Relaxed structures: Y5Pd4Ga

One point defect at a time was put into Y5Pd4Ga: Ga vacancy; Y vacancy (site 1 of 3); B interstitial. The perfect cell has 40 atoms. Its lattice was held, and the atoms relaxed.

Y5Pd4Ga (P4/mmm), relaxed in PBEsol:
{"group": "P4/mmm", "cell": {"a": 3.477, "c": 17.386}, "sites": [["Ga", "1d", 0.5, 0.5, 0.5], ["Pd", "2h", 0.5, 0.5, 0.0993], ["Pd", "2h", 0.5, 0.5, 0.2984], ["Y", "1a", 0, 0, 0], ["Y", "2g", 0, 0, 0.1982], ["Y", "2g", 0, 0, 0.3956]]}

Y5Pd4Ga (P4/mmm), relaxed in r2SCAN+rVV10:
{"group": "P4/mmm", "cell": {"a": 3.499, "c": 17.497}, "sites": [["Ga", "1d", 0.5, 0.5, 0.5], ["Pd", "2h", 0.5, 0.5, 0.0991], ["Pd", "2h", 0.5, 0.5, 0.2984], ["Y", "1a", 0, 0, 0], ["Y", "2g", 0, 0, 0.198], ["Y", "2g", 0, 0, 0.3954]]}

A neutral Ga vacancy in Y5Pd4Ga (P4/mmm), 40-atom cell, relaxed in r2SCAN:
{"group": "I4/mmm", "cell": {"a": 7.029, "c": 35.139}, "sites": [["Ga", "2a", 0, 0, 0], ["Ga", "4c", 0, 0.5, 0], ["Pd", "4e", 0, 0, 0.0949], ["Pd", "4e", 0, 0, 0.2024], ["Pd", "4e", 0, 0, 0.3015], ["Pd", "4e", 0, 0, 0.3969], ["Pd", "8g", 0, 0.5, 0.1001], ["Pd", "8g", 0, 0.5, 0.2002], ["Y", "8f", 0.25, 0.25, 0.25], ["Y", "16m", 0.247, 0.247, 0.4487], ["Y", "16m", 0.2486, 0.2486, 0.1504]]}

A neutral Ga vacancy in Y5Pd4Ga (P4/mmm), 40-atom cell, relaxed in PBEsol:
{"group": "I4/mmm", "cell": {"a": 6.953, "c": 34.772}, "sites": [["Ga", "2a", 0, 0, 0], ["Ga", "4c", 0, 0.5, 0], ["Pd", "4e", 0, 0, 0.0945], ["Pd", "4e", 0, 0, 0.2024], ["Pd", "4e", 0, 0, 0.3017], ["Pd", "4e", 0, 0, 0.3962], ["Pd", "8g", 0, 0.5, 0.0997], ["Pd", "8g", 0, 0.5, 0.2], ["Y", "8f", 0.25, 0.25, 0.25], ["Y", "16m", 0.2464, 0.2464, 0.4488], ["Y", "16m", 0.2482, 0.2482, 0.1504]]}

A neutral Ga vacancy in Y5Pd4Ga (P4/mmm), 40-atom cell, relaxed in r2SCAN+rVV10:
{"group": "I4/mmm", "cell": {"a": 6.997, "c": 34.994}, "sites": [["Ga", "2a", 0, 0, 0], ["Ga", "4c", 0, 0.5, 0], ["Pd", "4e", 0, 0, 0.0951], ["Pd", "4e", 0, 0, 0.2024], ["Pd", "4e", 0, 0, 0.3015], ["Pd", "4e", 0, 0, 0.3967], ["Pd", "8g", 0, 0.5, 0.1002], ["Pd", "8g", 0, 0.5, 0.2002], ["Y", "8f", 0.25, 0.25, 0.25], ["Y", "16m", 0.2466, 0.2466, 0.4488], ["Y", "16m", 0.2484, 0.2484, 0.1505]]}

A neutral Y vacancy (site 1 of 3) in Y5Pd4Ga (P4/mmm), 40-atom cell, relaxed in r2SCAN:
{"group": "I4/mmm", "cell": {"a": 7.029, "c": 35.139}, "sites": [["Ga", "8f", 0.25, 0.25, 0.25], ["Pd", "16m", 0.2269, 0.2269, 0.4482], ["Pd", "16m", 0.2371, 0.2371, 0.1476], ["Y", "2b", 0, 0, 0.5], ["Y", "4c", 0, 0.5, 0], ["Y", "4e", 0, 0, 0.0846], ["Y", "4e", 0, 0, 0.1952], ["Y", "4e", 0, 0, 0.3016], ["Y", "4e", 0, 0, 0.3968], ["Y", "8g", 0, 0.5, 0.0992], ["Y", "8g", 0, 0.5, 0.197]]}

A neutral Y vacancy (site 1 of 3) in Y5Pd4Ga (P4/mmm), 40-atom cell, relaxed in PBEsol:
{"group": "I4/mmm", "cell": {"a": 6.953, "c": 34.772}, "sites": [["Ga", "8f", 0.25, 0.25, 0.25], ["Pd", "16m", 0.2268, 0.2268, 0.4482], ["Pd", "16m", 0.2353, 0.2353, 0.1472], ["Y", "2b", 0, 0, 0.5], ["Y", "4c", 0, 0.5, 0], ["Y", "4e", 0, 0, 0.0845], ["Y", "4e", 0, 0, 0.1958], ["Y", "4e", 0, 0, 0.3017], ["Y", "4e", 0, 0, 0.3964], ["Y", "8g", 0, 0.5, 0.0991], ["Y", "8g", 0, 0.5, 0.1969]]}

A neutral Y vacancy (site 1 of 3) in Y5Pd4Ga (P4/mmm), 40-atom cell, relaxed in r2SCAN+rVV10:
{"group": "I4/mmm", "cell": {"a": 6.997, "c": 34.994}, "sites": [["Ga", "8f", 0.25, 0.25, 0.25], ["Pd", "16m", 0.2274, 0.2274, 0.4484], ["Pd", "16m", 0.2364, 0.2364, 0.1473], ["Y", "2b", 0, 0, 0.5], ["Y", "4c", 0, 0.5, 0], ["Y", "4e", 0, 0, 0.0844], ["Y", "4e", 0, 0, 0.1954], ["Y", "4e", 0, 0, 0.3018], ["Y", "4e", 0, 0, 0.3968], ["Y", "8g", 0, 0.5, 0.0991], ["Y", "8g", 0, 0.5, 0.197]]}

A neutral B interstitial in Y5Pd4Ga (P4/mmm), 40-atom cell, relaxed in r2SCAN:
{"group": "I4mm", "cell": {"a": 7.029, "c": 35.139}, "sites": [["B", "2a", 0, 0, 0.4435], ["Ga", "2a", 0, 0, 0.005], ["Ga", "2a", 0, 0, 0.5021], ["Ga", "4b", 0, 0.5, 0.0032], ["Pd", "2a", 0, 0, 0.0993], ["Pd", "2a", 0, 0, 0.2049], ["Pd", "2a", 0, 0, 0.3012], ["Pd", "2a", 0, 0, 0.3864], ["Pd", "2a", 0, 0, 0.6071], ["Pd", "2a", 0, 0, 0.7015], ["Pd", "2a", 0, 0, 0.7982], ["Pd", "2a", 0, 0, 0.8993], ["Pd", "4b", 0, 0.5, 0.1032], ["Pd", "4b", 0, 0.5, 0.2019], ["Pd", "4b", 0, 0.5, 0.3004], ["Pd", "4b", 0, 0.5, 0.3988], ["Y", "8c", 0.2454, 0.2454, 0.9503], ["Y", "8c", 0.2465, 0.2465, 0.8495], ["Y", "8c", 0.2478, 0.2478, 0.555], ["Y", "8c", 0.2479, 0.2479, 0.1531], ["Y", "8c", 0.2499, 0.2499, 0.2512]]}

A neutral B interstitial in Y5Pd4Ga (P4/mmm), 40-atom cell, relaxed in PBEsol:
{"group": "I4mm", "cell": {"a": 6.953, "c": 34.772}, "sites": [["B", "2a", 0, 0, 0.4435], ["Ga", "2a", 0, 0, 0.0049], ["Ga", "2a", 0, 0, 0.5027], ["Ga", "4b", 0, 0.5, 0.0031], ["Pd", "2a", 0, 0, 0.1], ["Pd", "2a", 0, 0, 0.2046], ["Pd", "2a", 0, 0, 0.3011], ["Pd", "2a", 0, 0, 0.3862], ["Pd", "2a", 0, 0, 0.607], ["Pd", "2a", 0, 0, 0.7015], ["Pd", "2a", 0, 0, 0.7981], ["Pd", "2a", 0, 0, 0.8993], ["Pd", "4b", 0, 0.5, 0.1033], ["Pd", "4b", 0, 0.5, 0.2018], ["Pd", "4b", 0, 0.5, 0.3004], ["Pd", "4b", 0, 0.5, 0.3989], ["Y", "8c", 0.2453, 0.2453, 0.9503], ["Y", "8c", 0.246, 0.246, 0.8496], ["Y", "8c", 0.2479, 0.2479, 0.555], ["Y", "8c", 0.248, 0.248, 0.1531], ["Y", "8c", 0.2498, 0.2498, 0.2512]]}

A neutral B interstitial in Y5Pd4Ga (P4/mmm), 40-atom cell, relaxed in r2SCAN+rVV10:
{"group": "I4mm", "cell": {"a": 6.997, "c": 34.994}, "sites": [["B", "2a", 0, 0, 0.4434], ["Ga", "2a", 0, 0, 0.005], ["Ga", "2a", 0, 0, 0.5022], ["Ga", "4b", 0, 0.5, 0.0032], ["Pd", "2a", 0, 0, 0.0997], ["Pd", "2a", 0, 0, 0.2048], ["Pd", "2a", 0, 0, 0.301], ["Pd", "2a", 0, 0, 0.3862], ["Pd", "2a", 0, 0, 0.6071], ["Pd", "2a", 0, 0, 0.7015], ["Pd", "2a", 0, 0, 0.7982], ["Pd", "2a", 0, 0, 0.8991], ["Pd", "4b", 0, 0.5, 0.1033], ["Pd", "4b", 0, 0.5, 0.2019], ["Pd", "4b", 0, 0.5, 0.3003], ["Pd", "4b", 0, 0.5, 0.3988], ["Y", "8c", 0.2451, 0.2451, 0.9503], ["Y", "8c", 0.2463, 0.2463, 0.8495], ["Y", "8c", 0.2478, 0.2478, 0.555], ["Y", "8c", 0.2478, 0.2478, 0.1531], ["Y", "8c", 0.2499, 0.2499, 0.2512]]}
